Relaxed structures: Zr2VMnGe2

In Zr2VMnGe2, every Mn atom was replaced by Ni or Re. Each began in the structure of Zr2VMnGe2, and the atoms and the lattice relaxed within its symmetry.

Zr2VMnGe2 (P-4m2), spin-polarized, relaxed in LDA:
{"group": "P-4m2", "cell": {"a": 3.663, "c": 6.998}, "sites": [["Ge", "2g", 0, 0.5, 0.7563], ["Mn", "1b", 0.5, 0.5, 0], ["V", "1a", 0, 0, 0], ["Zr", "2g", 0, 0.5, 0.3527]]}

Zr2VNiGe2 (P-4m2), spin-polarized, relaxed in LDA:
{"group": "P-4m2", "cell": {"a": 3.73, "c": 6.746}, "sites": [["Ge", "2g", 0, 0.5, 0.7581], ["Ni", "1b", 0.5, 0.5, 0], ["V", "1a", 0, 0, 0], ["Zr", "2g", 0, 0.5, 0.3402]]}

Zr2VNiGe2 (P-4m2), spin-polarized, relaxed in r2SCAN (doubtful):
{"group": "P-4m2", "cell": {"a": 3.788, "c": 6.904}, "sites": [["Ge", "2g", 0, 0.5, 0.7573], ["Ni", "1b", 0.5, 0.5, 0], ["V", "1a", 0, 0, 0], ["Zr", "2g", 0, 0.5, 0.3434]]}

Zr2VReGe2 (P-4m2), unstable to distortion according to a learned potential, relaxed in LDA:
{"group": "P-4m2", "cell": {"a": 3.701, "c": 7.108}, "sites": [["Ge", "2g", 0, 0.5, 0.7444], ["Re", "1b", 0.5, 0.5, 0], ["V", "1a", 0, 0, 0], ["Zr", "2g", 0, 0.5, 0.3529]]}

Zr2VReGe2 (P-4m2), unstable to distortion according to a learned potential, relaxed in r2SCAN:
{"group": "P-4m2", "cell": {"a": 3.757, "c": 7.211}, "sites": [["Ge", "2g", 0, 0.5, 0.7462], ["Re", "1b", 0.5, 0.5, 0], ["V", "1a", 0, 0, 0], ["Zr", "2g", 0, 0.5, 0.3533]]}
